Relaxed structures: KCdAs

In KCdAs, every K atom was replaced by Rb or Cs. Each began in the structure of KCdAs, and the atoms and the lattice relaxed within its symmetry.

KCdAs (P4/nmm), relaxed in PBEsol (Quantum ESPRESSO):
{"group": "P4/nmm", "origin": 2, "cell": {"a": 4.516, "c": 7.871}, "sites": [["As", "2c", 0.25, 0.25, 0.2085], ["Cd", "2a", 0.25, 0.75, 0], ["K", "2c", 0.25, 0.25, 0.652]]}

RbCdAs (P4/nmm), held on the lattice of KCdAs, relaxed in PBEsol (Quantum ESPRESSO):
{"group": "P4/nmm", "origin": 2, "cell": {"a": 4.516, "c": 7.87}, "sites": [["As", "2c", 0.25, 0.25, 0.2035], ["Cd", "2a", 0.25, 0.75, 0], ["Rb", "2c", 0.25, 0.25, 0.6453]]}
